Computed properties of ZnCu2SnO4 (P-3m1)

ZnCu2SnO4 was modelled from MgCu2SnO4 (P-3m1; itself made from CuGaO2 by substitution) by replacing Mg by Zn.

PBE: plane-wave DFT (VASP), gave the structure
LDA+U: plane-wave DFT (our DFT code; an effective U of 7 eV on Cu d and 5 eV on Zn d (orthogonalised atomic orbitals)), at the PBE geometry
SevenNet-0: machine-learned potential, relaxed for itself

Computing times, on virtual CPUs of a shared Intel Xeon (Granite Rapids) server
Method | k-points | One run
PBE (VASP) | 13×13×3 | not given
LDA+U (our DFT code) | 13×13×3 | 3.3 min on 1 CPU
SevenNet-0 | n/a | under 1 s on 1 CPU
One run is the wall time to compute the 8-atom cell from scratch, at fixed geometry with those k-points, plus any analysis of its bands, orbitals and charges, which differs between methods.

A machine-learned potential finds that this structure, once disturbed, distorts and gains at least 43 meV per atom. PBE often misses the gap of magnetic compounds like this one. The spins were started parallel, and another order may lie lower.

The crystal is trigonal (P-3m1). Its primitive cell in JSON:
{"lattice_angstrom": [[3.3117, 0.0, 0.0], [-1.6558, 2.868, 0.0], [0.0, 0.0, 11.5672]], "species": ["O", "O", "O", "O", "Zn", "Cu", "Cu", "Sn"], "fractional": [[0.3333, 0.6667, 0.4045], [0.6667, 0.3333, 0.914], [0.3333, 0.6667, 0.086], [0.6667, 0.3333, 0.5955], [0.0, 0.0, 0.0], [0.6667, 0.3333, 0.7601], [0.3333, 0.6667, 0.2399], [0.0, 0.0, 0.5]]}

Property | Method and value
Formation energy (eV/atom) | PBE gives −0.842, SevenNet-0 gives −0.872
Spin moment per atom (μB) | PBE gives 0.08, LDA+U gives 0.07
Volume per atom (Å³) | PBE gives 13.73, SevenNet-0 gives 13.67
Bulk modulus (GPa) | SevenNet-0 gives 108

It has no band gap in PBE, and the states at the Fermi level are mainly O p and Cu d.

At 0 K, SevenNet-0 finds it unstable, with imaginary vibration in a supercell of 32 atoms (down to 209i cm⁻¹).